Relaxed structures: IrCuAl6

In IrCuAl6 at 2.5 GPa, every Ir atom was replaced by Co or Rh. Each began in the structure of IrCuAl6, and the atoms and the lattice relaxed at 2.5 GPa within its symmetry.

IrCuAl6 (P-6m2), at 2.5 GPa, relaxed in PBEsol (Quantum ESPRESSO):
{"group": "P-6m2", "cell": {"a": 4.275, "c": 7.548}, "sites": [["Al", "1c", "1/3", "2/3", 0], ["Al", "1d", "1/3", "2/3", 0.5], ["Al", "2g", 0, 0, 0.1745], ["Al", "2i", "2/3", "1/3", 0.3294], ["Cu", "1b", 0, 0, 0.5], ["Ir", "1e", "2/3", "1/3", 0]]}

IrCuAl6 (P-6m2), at 2.5 GPa, relaxed in RPBE (VASP):
{"group": "P-6m2", "cell": {"a": 4.334, "c": 7.658}, "sites": [["Al", "1c", "1/3", "2/3", 0], ["Al", "1d", "1/3", "2/3", 0.5], ["Al", "2g", 0, 0, 0.174], ["Al", "2i", "2/3", "1/3", 0.329], ["Cu", "1b", 0, 0, 0.5], ["Ir", "1e", "2/3", "1/3", 0]]}

IrCuAl6 (P-6m2), at 2.5 GPa, relaxed in LAK (VASP):
{"group": "P-6m2", "cell": {"a": 4.278, "c": 7.597}, "sites": [["Al", "1c", "1/3", "2/3", 0], ["Al", "1d", "1/3", "2/3", 0.5], ["Al", "2g", 0, 0, 0.1731], ["Al", "2i", "2/3", "1/3", 0.3288], ["Cu", "1b", 0, 0, 0.5], ["Ir", "1e", "2/3", "1/3", 0]]}

CoCuAl6 (P-6m2), at 2.5 GPa, relaxed in PBEsol (Quantum ESPRESSO):
{"group": "P-6m2", "cell": {"a": 4.186, "c": 7.442}, "sites": [["Al", "1c", "1/3", "2/3", 0], ["Al", "1d", "1/3", "2/3", 0.5], ["Al", "2g", 0, 0, 0.1699], ["Al", "2i", "2/3", "1/3", 0.3205], ["Co", "1e", "2/3", "1/3", 0], ["Cu", "1b", 0, 0, 0.5]]}

CoCuAl6 (P-6m2), at 2.5 GPa, relaxed in RPBE (VASP):
{"group": "P-6m2", "cell": {"a": 4.253, "c": 7.572}, "sites": [["Al", "1c", "1/3", "2/3", 0], ["Al", "1d", "1/3", "2/3", 0.5], ["Al", "2g", 0, 0, 0.1697], ["Al", "2i", "2/3", "1/3", 0.3206], ["Co", "1e", "2/3", "1/3", 0], ["Cu", "1b", 0, 0, 0.5]]}

CoCuAl6 (P-6m2), at 2.5 GPa, relaxed in LAK (VASP):
{"group": "P-6m2", "cell": {"a": 4.196, "c": 7.498}, "sites": [["Al", "1c", "1/3", "2/3", 0], ["Al", "1d", "1/3", "2/3", 0.5], ["Al", "2g", 0, 0, 0.1689], ["Al", "2i", "2/3", "1/3", 0.3208], ["Co", "1e", "2/3", "1/3", 0], ["Cu", "1b", 0, 0, 0.5]]}

RhCuAl6 (P-6m2), at 2.5 GPa, relaxed in PBEsol (Quantum ESPRESSO):
{"group": "P-6m2", "cell": {"a": 4.274, "c": 7.522}, "sites": [["Al", "1c", "1/3", "2/3", 0], ["Al", "1d", "1/3", "2/3", 0.5], ["Al", "2g", 0, 0, 0.1745], ["Al", "2i", "2/3", "1/3", 0.3285], ["Cu", "1b", 0, 0, 0.5], ["Rh", "1e", "2/3", "1/3", 0]]}

RhCuAl6 (P-6m2), at 2.5 GPa, relaxed in RPBE (VASP):
{"group": "P-6m2", "cell": {"a": 4.337, "c": 7.636}, "sites": [["Al", "1c", "1/3", "2/3", 0], ["Al", "1d", "1/3", "2/3", 0.5], ["Al", "2g", 0, 0, 0.1741], ["Al", "2i", "2/3", "1/3", 0.3284], ["Cu", "1b", 0, 0, 0.5], ["Rh", "1e", "2/3", "1/3", 0]]}

RhCuAl6 (P-6m2), at 2.5 GPa, relaxed in LAK (VASP):
{"group": "P-6m2", "cell": {"a": 4.287, "c": 7.587}, "sites": [["Al", "1c", "1/3", "2/3", 0], ["Al", "1d", "1/3", "2/3", 0.5], ["Al", "2g", 0, 0, 0.1738], ["Al", "2i", "2/3", "1/3", 0.3289], ["Cu", "1b", 0, 0, 0.5], ["Rh", "1e", "2/3", "1/3", 0]]}
